Relaxed structures: La2O3

The amount of Sr in La2O3 was varied, by putting it in place of one La atom in cells of 45, 30 and 15 atoms. In each cell the atoms and the lattice relaxed.

Sr substituting for La in La2O3 (P-3m1), 16.7% Sr, spin-polarized, relaxed in PBEsol:
15
Lattice="0 -6.7845 0 -5.8756 3.3923 0 1.9585 -3.3923 -6.0455" pbc="T T T"
O 0.055 -6.856 -5.994
O 1.869 -3.404 -5.994
O -1.924 -3.309 -5.994
La -3.926 -4.523 -4.556
La 0.004 -4.516 -4.556
La -1.954 -1.138 -4.556
O -3.917 -2.262 -3.976
O -1.959 -5.654 -3.943
O 0 -2.262 -3.883
O -3.922 -4.58 -2.164
O -0.047 -4.491 -2.164
O -1.907 -1.106 -2.164
La -1.959 -5.654 -1.502
Sr -3.917 -2.262 -1.479
La 0 -2.262 -1.485
